Magnetic moments of GdCr4Ga2 (P42/mnm)

The starting structure is that of SmRe4Si2 (P42/mnm), with Sm replaced by Gd, Re replaced by Cr, and Si replaced by Ga.

VASP relaxed the atoms and the lattice in PBE+U, with PBE PAW potentials (Cr_pv, Ga_d, Gd), a 520 eV cutoff, Gaussian smearing of 0.1 eV, U = 6 eV on Gd f and 4×4×6 k-points along the computed cell's own vectors. The spins are collinear and spin–orbit coupling is left out, so no moment has an orbital part. An atom's moment is the part within a sphere round it, so the atoms' moments needn't add up to the cell's. In a test, a search of spin orders like the one below ended with antiparallel spins for three in four known antiferromagnets, and with parallel ones for seven in eight ferromagnets.

Computing times, on virtual CPUs of a shared Intel Xeon server
Method | k-points | Work | Runs | Total CPU time
PBE+U (VASP) | 4×4×6 | 1 cell of 14 atoms, relaxed | 11 | 31 h
A total includes any relaxation, mostly from another method's geometry, and further runs for band edges, spin states, other properties or references, whose cells and meshes can differ.

A machine-learned potential finds that the relaxed structure, once disturbed, distorts and gains about 62 meV per atom or more. The PBE+U formation energy is against the pure elements, each relaxed by the same method, and has no fitted corrections. In a test on known compounds, such values lay typically 0.05 eV per atom from measured enthalpies, and over 0.18 in one case of ten.

The crystal is tetragonal (P42/mnm). Its 14-atom cell in fractional coordinates:
a, b, c = 7.327, 7.327, 4.208 Å; α, β, γ = 90°, 90°, 90°
Cr 0.5947 0.1058 0.5
Cr 0.4053 0.8942 0.5
Cr 0.0947 0.3942 0
Cr 0.9053 0.6058 0
Cr 0.1058 0.5947 0.5
Cr 0.8942 0.4053 0.5
Cr 0.3942 0.0947 0
Cr 0.6058 0.9053 0
Ga 0.7131 0.7131 0.5
Ga 0.2869 0.2869 0.5
Ga 0.2131 0.7869 0
Ga 0.7869 0.2131 0
Gd 0.5 0.5 0
Gd 0 0 0.5

Spin moments in μB, in the same order of atoms:
PBE+U: 0.04 0.04 0.04 0.04 0.04 0.04 0.04 0.04 0.00 0.00 0.00 0.00 6.97 6.97

Property | Method and value
Net spin moment of the 14-atom cell | PBE+U gives 15.17 μB
Formation energy | PBE+U gives 0.100 eV/atom
Volume | PBE+U gives 16.13 Å³ per atom

In PBE+U the state given has parallel spins, and no gap or one of under 0.1 eV. Its spins started with sizes of 3 μB on Cr and 7 μB on Gd. The crystal was first relaxed from a start with the spin of Gd opposed to those of the 3d metals, and two other patterns of signs were then tried at that geometry. The first state is the one given. The nearest other had antiparallel spins that cancel, and lay 4 meV per atom of Gd above it. So small a difference leaves the true order open. The relaxation kept the symmetry of the atoms and their starting spins. Any distortions of under 0.02 Å were then averaged out.

As the formation energy is positive, the crystal is unstable against its elements in this method.